Relaxed structures: K2UO4

Biaxial strain was applied to K2UO4 in the (100) plane. Positive strain is tensile. The atoms and the rest of the lattice relaxed, so that the only stress is the imposed one.

K2UO4 (I4/mmm), relaxed in r2SCAN:
{"group": "I4/mmm", "cell": {"a": 4.34, "c": 13.2}, "sites": [["K", "4e", 0, 0, 0.3491], ["O", "4c", 0, 0.5, 0], ["O", "4e", 0, 0, 0.146], ["U", "2a", 0, 0, 0]]}

K2UO4 (I4/mmm), relaxed in r2SCAN+rVV10+SOC:
{"group": "I4/mmm", "cell": {"a": 4.308, "c": 13.143}, "sites": [["K", "4e", 0, 0, 0.3483], ["O", "4c", 0, 0.5, 0], ["O", "4e", 0, 0, 0.1468], ["U", "2a", 0, 0, 0]]}

K2UO4 (I4/mmm), +1% biaxial strain in the (100) plane, relaxed in r2SCAN:
{"group": "Immm", "cell": {"a": 4.326, "b": 4.384, "c": 13.332}, "sites": [["K", "4i", 0, 0, 0.3495], ["O", "2b", 0, 0.5, 0.5], ["O", "2d", 0, 0.5, 0], ["O", "4i", 0, 0, 0.1446], ["U", "2a", 0, 0, 0]]}

K2UO4 (I4/mmm), +1% biaxial strain in the (100) plane, relaxed in PBEsol:
{"group": "Immm", "cell": {"a": 4.304, "b": 4.361, "c": 13.304}, "sites": [["K", "4i", 0, 0, 0.3492], ["O", "2b", 0, 0.5, 0.5], ["O", "2d", 0, 0.5, 0], ["O", "4i", 0, 0, 0.1452], ["U", "2a", 0, 0, 0]]}

K2UO4 (I4/mmm), +1% biaxial strain in the (100) plane, relaxed in r2SCAN+rVV10+SOC:
{"group": "Immm", "cell": {"a": 4.294, "b": 4.351, "c": 13.277}, "sites": [["K", "4i", 0, 0, 0.3485], ["O", "2b", 0, 0.5, 0.5], ["O", "2d", 0, 0.5, 0], ["O", "4i", 0, 0, 0.1455], ["U", "2a", 0, 0, 0]]}

K2UO4 (I4/mmm), +2% biaxial strain in the (100) plane, relaxed in r2SCAN:
{"group": "Immm", "cell": {"a": 4.314, "b": 4.427, "c": 13.464}, "sites": [["K", "4i", 0, 0, 0.3502], ["O", "2b", 0, 0.5, 0.5], ["O", "2d", 0, 0.5, 0], ["O", "4i", 0, 0, 0.1432], ["U", "2a", 0, 0, 0]]}

K2UO4 (I4/mmm), +2% biaxial strain in the (100) plane, relaxed in PBEsol:
{"group": "Immm", "cell": {"a": 4.293, "b": 4.404, "c": 13.435}, "sites": [["K", "4i", 0, 0, 0.3499], ["O", "2b", 0, 0.5, 0.5], ["O", "2d", 0, 0.5, 0], ["O", "4i", 0, 0, 0.1438], ["U", "2a", 0, 0, 0]]}

K2UO4 (I4/mmm), +2% biaxial strain in the (100) plane, relaxed in r2SCAN+rVV10+SOC:
{"group": "Immm", "cell": {"a": 4.281, "b": 4.394, "c": 13.408}, "sites": [["K", "4i", 0, 0, 0.3489], ["O", "2b", 0, 0.5, 0.5], ["O", "2d", 0, 0.5, 0], ["O", "4i", 0, 0, 0.1441], ["U", "2a", 0, 0, 0]]}

K2UO4 (I4/mmm), +3% biaxial strain in the (100) plane, relaxed in r2SCAN:
{"group": "Immm", "cell": {"a": 4.304, "b": 4.47, "c": 13.596}, "sites": [["K", "4i", 0, 0, 0.3512], ["O", "2b", 0, 0.5, 0.5], ["O", "2d", 0, 0.5, 0], ["O", "4i", 0, 0, 0.1418], ["U", "2a", 0, 0, 0]]}

K2UO4 (I4/mmm), +3% biaxial strain in the (100) plane, relaxed in PBEsol:
{"group": "Immm", "cell": {"a": 4.283, "b": 4.447, "c": 13.567}, "sites": [["K", "4i", 0, 0, 0.351], ["O", "2b", 0, 0.5, 0.5], ["O", "2d", 0, 0.5, 0], ["O", "4i", 0, 0, 0.1424], ["U", "2a", 0, 0, 0]]}

K2UO4 (I4/mmm), +3% biaxial strain in the (100) plane, relaxed in r2SCAN+rVV10+SOC:
{"group": "Immm", "cell": {"a": 4.271, "b": 4.437, "c": 13.54}, "sites": [["K", "4i", 0, 0, 0.3497], ["O", "2b", 0, 0.5, 0.5], ["O", "2d", 0, 0.5, 0], ["O", "4i", 0, 0, 0.1427], ["U", "2a", 0, 0, 0]]}

K2UO4 (I4/mmm), +3% biaxial strain in the (100) plane, other dimensions held, relaxed in r2SCAN:
{"group": "Immm", "cell": {"a": 4.34, "b": 4.47, "c": 13.596}, "sites": [["K", "4i", 0, 0, 0.352], ["O", "2b", 0, 0.5, 0.5], ["O", "2d", 0, 0.5, 0], ["O", "4i", 0, 0, 0.1415], ["U", "2a", 0, 0, 0]]}

K2UO4 (I4/mmm), +3% biaxial strain in the (100) plane, other dimensions held, relaxed in PBEsol:
{"group": "Immm", "cell": {"a": 4.318, "b": 4.447, "c": 13.567}, "sites": [["K", "4i", 0, 0, 0.3519], ["O", "2b", 0, 0.5, 0.5], ["O", "2d", 0, 0.5, 0], ["O", "4i", 0, 0, 0.1421], ["U", "2a", 0, 0, 0]]}

K2UO4 (I4/mmm), +3% biaxial strain in the (100) plane, other dimensions held, relaxed in r2SCAN+rVV10+SOC:
{"group": "Immm", "cell": {"a": 4.308, "b": 4.437, "c": 13.54}, "sites": [["K", "4i", 0, 0, 0.3505], ["O", "2b", 0, 0.5, 0.5], ["O", "2d", 0, 0.5, 0], ["O", "4i", 0, 0, 0.1424], ["U", "2a", 0, 0, 0]]}
